Relaxed structures: ZrNi2Si2

Films of ZrNi2Si2 with (100) faces were cut to different thicknesses. Each has the bulk's composition, and bare surfaces. The in-plane lattice was held at the bulk's, and all atoms relaxed.

The (100) surface of ZrNi2Si2 (I4/mmm), 5.6 Å film, relaxed in r2SCAN:
15
Lattice="9.6392 0 0 0 3.7509 0 0 0 16.7301" pbc="T T F"
Si 1.193 1.875 6.282
Si 8.447 1.875 6.282
Ni 2.314 0 6.622
Ni 7.326 0 6.622
Zr 4.82 1.875 6.761
Zr 0 0 8.365
Si 3.632 0 8.365
Si 6.007 0 8.365
Ni 2.293 1.875 8.365
Ni 7.347 1.875 8.365
Zr 4.82 1.875 9.969
Ni 2.314 0 10.109
Ni 7.326 0 10.109
Si 1.193 1.875 10.448
Si 8.447 1.875 10.448

The (100) surface of ZrNi2Si2 (I4/mmm), 5.6 Å film, relaxed in PBEsol:
15
Lattice="9.6374 0 0 0 3.7299 0 0 0 16.7301" pbc="T T F"
Si 1.189 1.865 6.297
Si 8.449 1.865 6.297
Ni 2.324 0 6.62
Ni 7.313 0 6.62
Zr 4.819 1.865 6.765
Zr 0 0 8.365
Si 3.639 0 8.365
Si 5.998 0 8.365
Ni 2.296 1.865 8.365
Ni 7.342 1.865 8.365
Zr 4.819 1.865 9.965
Ni 2.324 0 10.11
Ni 7.313 0 10.11
Si 1.189 1.865 10.434
Si 8.449 1.865 10.434

The (100) surface of ZrNi2Si2 (I4/mmm), 5.6 Å film, relaxed in r2SCAN+rVV10:
15
Lattice="9.6254 0 0 0 3.7411 0 0 0 16.7301" pbc="T T F"
Si 1.192 1.871 6.28
Si 8.433 1.871 6.28
Ni 2.316 0 6.622
Ni 7.309 0 6.622
Zr 4.813 1.871 6.755
Zr 0 0 8.365
Si 3.628 0 8.365
Si 5.997 0 8.365
Ni 2.287 1.871 8.365
Ni 7.339 1.871 8.365
Zr 4.813 1.871 9.975
Ni 2.316 0 10.108
Ni 7.309 0 10.108
Si 1.192 1.871 10.45
Si 8.433 1.871 10.45

The (100) surface of ZrNi2Si2 (I4/mmm), 7.5 Å film, relaxed in r2SCAN:
20
Lattice="9.6392 0 0 0 3.7509 0 0 0 18.5952" pbc="T T F"
Si 1.207 1.875 6.293
Si 8.432 1.875 6.293
Ni 2.345 0 6.606
Ni 7.294 0 6.606
Zr 4.82 1.875 6.748
Zr 0 0 8.294
Ni 2.364 1.875 8.331
Ni 7.275 1.875 8.331
Si 3.659 0 8.392
Si 5.981 0 8.392
Si 1.161 1.875 10.203
Si 8.478 1.875 10.203
Ni 2.456 0 10.264
Ni 7.184 0 10.264
Zr 4.82 1.875 10.301
Zr 0 0 11.847
Ni 2.475 1.875 11.989
Ni 7.164 1.875 11.989
Si 3.612 0 12.302
Si 6.027 0 12.302

The (100) surface of ZrNi2Si2 (I4/mmm), 7.5 Å film, relaxed in PBEsol:
20
Lattice="9.6374 0 0 0 3.7299 0 0 0 18.5952" pbc="T T F"
Si 1.203 1.865 6.306
Si 8.434 1.865 6.306
Ni 2.358 0 6.607
Ni 7.279 0 6.607
Zr 4.819 1.865 6.763
Zr 0 0 8.294
Ni 2.368 1.865 8.329
Ni 7.27 1.865 8.329
Si 3.663 0 8.405
Si 5.975 0 8.405
Si 1.156 1.865 10.19
Si 8.481 1.865 10.19
Ni 2.451 0 10.267
Ni 7.187 0 10.267
Zr 4.819 1.865 10.301
Zr 0 0 11.832
Ni 2.461 1.865 11.988
Ni 7.177 1.865 11.988
Si 3.615 0 12.289
Si 6.022 0 12.289

The (100) surface of ZrNi2Si2 (I4/mmm), 7.5 Å film, relaxed in r2SCAN+rVV10:
20
Lattice="9.6254 0 0 0 3.7411 0 0 0 18.5952" pbc="T T F"
Si 1.207 1.871 6.291
Si 8.419 1.871 6.291
Ni 2.347 0 6.608
Ni 7.279 0 6.608
Zr 4.813 1.871 6.744
Zr 0 0 8.297
Ni 2.359 1.871 8.332
Ni 7.266 1.871 8.332
Si 3.654 0 8.395
Si 5.971 0 8.395
Si 1.158 1.871 10.2
Si 8.467 1.871 10.2
Ni 2.453 0 10.263
Ni 7.172 0 10.263
Zr 4.813 1.871 10.299
Zr 0 0 11.851
Ni 2.466 1.871 11.987
Ni 7.159 1.871 11.987
Si 3.606 0 12.304
Si 6.019 0 12.304

The (100) surface of ZrNi2Si2 (I4/mmm), 9.3 Å film, relaxed in r2SCAN:
25
Lattice="9.6392 0 0 0 3.7509 0 0 0 20.4602" pbc="T T F"
Si 1.209 1.875 6.299
Si 8.43 1.875 6.299
Ni 2.335 0 6.596
Ni 7.304 0 6.596
Zr 4.82 1.875 6.747
Zr 0 0 8.313
Ni 2.354 1.875 8.336
Ni 7.285 1.875 8.336
Si 3.643 0 8.366
Si 5.996 0 8.366
Ni 2.416 0 10.23
Ni 7.223 0 10.23
Si 1.147 1.875 10.23
Zr 4.82 1.875 10.23
Si 8.492 1.875 10.23
Zr 0 0 12.147
Si 3.643 0 12.094
Si 5.996 0 12.094
Ni 2.354 1.875 12.125
Ni 7.285 1.875 12.125
Zr 4.82 1.875 13.713
Ni 2.335 0 13.864
Ni 7.304 0 13.864
Si 1.209 1.875 14.161
Si 8.43 1.875 14.161

The (100) surface of ZrNi2Si2 (I4/mmm), 9.3 Å film, relaxed in PBEsol:
25
Lattice="9.6374 0 0 0 3.7299 0 0 0 20.4602" pbc="T T F"
Si 1.204 1.865 6.32
Si 8.433 1.865 6.32
Ni 2.347 0 6.603
Ni 7.291 0 6.603
Zr 4.819 1.865 6.764
Zr 0 0 8.326
Ni 2.354 1.865 8.342
Ni 7.283 1.865 8.342
Si 3.649 0 8.381
Si 5.989 0 8.381
Ni 2.411 0 10.23
Ni 7.226 0 10.23
Si 1.144 1.865 10.23
Zr 4.819 1.865 10.23
Si 8.494 1.865 10.23
Zr 0 0 12.134
Si 3.649 0 12.08
Si 5.989 0 12.08
Ni 2.354 1.865 12.118
Ni 7.283 1.865 12.118
Zr 4.819 1.865 13.696
Ni 2.347 0 13.858
Ni 7.291 0 13.858
Si 1.204 1.865 14.14
Si 8.433 1.865 14.14

The (100) surface of ZrNi2Si2 (I4/mmm), 9.3 Å film, relaxed in r2SCAN+rVV10:
25
Lattice="9.6254 0 0 0 3.7411 0 0 0 20.4602" pbc="T T F"
Si 1.209 1.871 6.301
Si 8.416 1.871 6.301
Ni 2.337 0 6.601
Ni 7.288 0 6.601
Zr 4.813 1.871 6.744
Zr 0 0 8.318
Ni 2.35 1.871 8.34
Ni 7.275 1.871 8.34
Si 3.639 0 8.372
Si 5.986 0 8.372
Ni 2.412 0 10.23
Ni 7.214 0 10.23
Si 1.145 1.871 10.23
Zr 4.813 1.871 10.23
Si 8.481 1.871 10.23
Zr 0 0 12.143
Si 3.639 0 12.088
Si 5.986 0 12.088
Ni 2.35 1.871 12.121
Ni 7.275 1.871 12.121
Zr 4.813 1.871 13.716
Ni 2.337 0 13.859
Ni 7.288 0 13.859
Si 1.209 1.871 14.159
Si 8.416 1.871 14.159

The (100) surface of ZrNi2Si2 (I4/mmm), 11.2 Å film, relaxed in r2SCAN:
30
Lattice="9.6392 0 0 0 3.7509 0 0 0 22.3253" pbc="T T F"
Si 1.207 1.875 6.286
Si 8.432 1.875 6.286
Ni 2.336 0 6.591
Ni 7.304 0 6.591
Zr 4.82 1.875 6.74
Zr 0 0 8.305
Ni 2.354 1.875 8.319
Ni 7.285 1.875 8.319
Si 3.648 0 8.368
Si 5.991 0 8.368
Ni 2.419 0 10.229
Ni 7.22 0 10.229
Si 1.157 1.875 10.212
Zr 4.82 1.875 10.244
Si 8.482 1.875 10.212
Zr 0 0 12.082
Si 3.662 0 12.113
Si 5.977 0 12.113
Ni 2.401 1.875 12.097
Ni 7.239 1.875 12.097
Ni 2.466 0 14.006
Ni 7.174 0 14.006
Si 1.172 1.875 13.958
Zr 4.82 1.875 14.021
Si 8.468 1.875 13.958
Zr 0 0 15.586
Ni 2.484 1.875 15.734
Ni 7.155 1.875 15.734
Si 3.613 0 16.039
Si 6.027 0 16.039

The (100) surface of ZrNi2Si2 (I4/mmm), 11.2 Å film, relaxed in PBEsol:
30
Lattice="9.6374 0 0 0 3.7299 0 0 0 22.3253" pbc="T T F"
Si 1.203 1.865 6.309
Si 8.435 1.865 6.309
Ni 2.348 0 6.603
Ni 7.29 0 6.603
Zr 4.819 1.865 6.76
Zr 0 0 8.319
Ni 2.355 1.865 8.329
Ni 7.282 1.865 8.329
Si 3.653 0 8.387
Si 5.984 0 8.387
Ni 2.418 0 10.236
Ni 7.22 0 10.236
Si 1.153 1.865 10.214
Si 8.484 1.865 10.214
Zr 4.819 1.865 10.254
Zr 0 0 12.071
Si 3.665 0 12.112
Si 5.972 0 12.112
Ni 2.401 1.865 12.089
Ni 7.236 1.865 12.089
Si 1.165 1.865 13.939
Si 8.472 1.865 13.939
Ni 2.464 0 13.996
Ni 7.174 0 13.996
Zr 4.819 1.865 14.006
Zr 0 0 15.565
Ni 2.471 1.865 15.723
Ni 7.166 1.865 15.723
Si 3.616 0 16.016
Si 6.021 0 16.016

The (100) surface of ZrNi2Si2 (I4/mmm), 11.2 Å film, relaxed in r2SCAN+rVV10:
30
Lattice="9.6254 0 0 0 3.7411 0 0 0 22.3253" pbc="T T F"
Si 1.206 1.871 6.29
Si 8.419 1.871 6.29
Ni 2.338 0 6.599
Ni 7.288 0 6.599
Zr 4.813 1.871 6.74
Zr 0 0 8.311
Ni 2.35 1.871 8.326
Ni 7.276 1.871 8.326
Si 3.644 0 8.375
Si 5.981 0 8.375
Ni 2.415 0 10.231
Ni 7.21 0 10.231
Si 1.154 1.871 10.214
Zr 4.813 1.871 10.246
Si 8.471 1.871 10.214
Zr 0 0 12.079
Si 3.658 0 12.111
Si 5.967 0 12.111
Ni 2.398 1.871 12.094
Ni 7.228 1.871 12.094
Ni 2.463 0 14
Ni 7.163 0 14
Si 1.169 1.871 13.95
Zr 4.813 1.871 14.014
Si 8.457 1.871 13.95
Zr 0 0 15.586
Ni 2.475 1.871 15.727
Ni 7.151 1.871 15.727
Si 3.606 0 16.035
Si 6.019 0 16.035
